Trigonal HfZrNi2Cu2Al2 from first principles

This crystal was derived from ZrNiCuAl (P-3m1) by making a 2 + 2 superlattice of Zr and Hf (0001) planes.

Method
Structure relaxed by r2SCAN in our DFT code. Relaxed separately: the hybrid HSE06 (our DFT code) and PBEsol (our DFT code).

Computing times, on virtual CPUs of a shared AMD EPYC server
Method | k-points | One run
r2SCAN (our DFT code) | 9×9×2 | 97 s on 1 CPU
PBEsol (our DFT code) | 9×9×2 | 54 s on 1 CPU
MGGAC (VASP) | 9×9×2 | not given
r2SCAN+rVV10 (our DFT code) | 9×9×2 | 51 s on 1 CPU
HSE06 (our DFT code) | 9×9×2 | 44 s on 12 CPUs
One run is the wall time to compute the 16-atom cell from scratch, at fixed geometry with those k-points, plus any analysis of its bands, orbitals and charges, which differs between methods.

The properties listed below are for a state with no moment on Ni. HSE06 tends to make a metal's bands too wide and its moments too large, so a GGA is often nearer to measurement. The density of states is a broadened average over interpolated bands, and can be 20% or more from the value at the Fermi level itself.

Structure
data_HfZrNi2Cu2Al2
_symmetry_space_group_name_H-M 'P-3m1'
_symmetry_Int_Tables_number 164
_cell_length_a 4.128
_cell_length_b 4.128
_cell_length_c 15.979
_cell_angle_alpha 90
_cell_angle_beta 90
_cell_angle_gamma 120
loop_
_atom_site_label
_atom_site_fract_x
_atom_site_fract_y
_atom_site_fract_z
Al1 0 0 0.2484
Al2 0 0 0
Al3 0 0 0.5
Ni1 0.6667 0.3333 0.2061
Ni2 0.3333 0.6667 0.2902
Cu1 0.6667 0.3333 0.0428
Cu2 0.3333 0.6667 0.4566
Hf1 0.3333 0.6667 0.1295
Zr1 0.6667 0.3333 0.3697

Properties
Property | Method and value
Formation energy (eV/atom) | r2SCAN gives −0.522, HSE06 gives −0.511, PBEsol gives −0.515
Volume per atom (Å³) | r2SCAN gives 14.74, HSE06 gives 14.85, PBEsol gives 14.54
Density of states within 0.4 eV of E_F (states/eV per atom) | r2SCAN gives 0.45, HSE06 gives 0.36, PBEsol gives 0.51

It has no band gap in r2SCAN, and the states at the Fermi level are mainly Zr d, Ni d, Hf d and Al p. It has none in HSE06 either.

Stability
At 0 K, the machine-learned potential PET-OMat-S finds no imaginary vibration in a supercell of 64 atoms.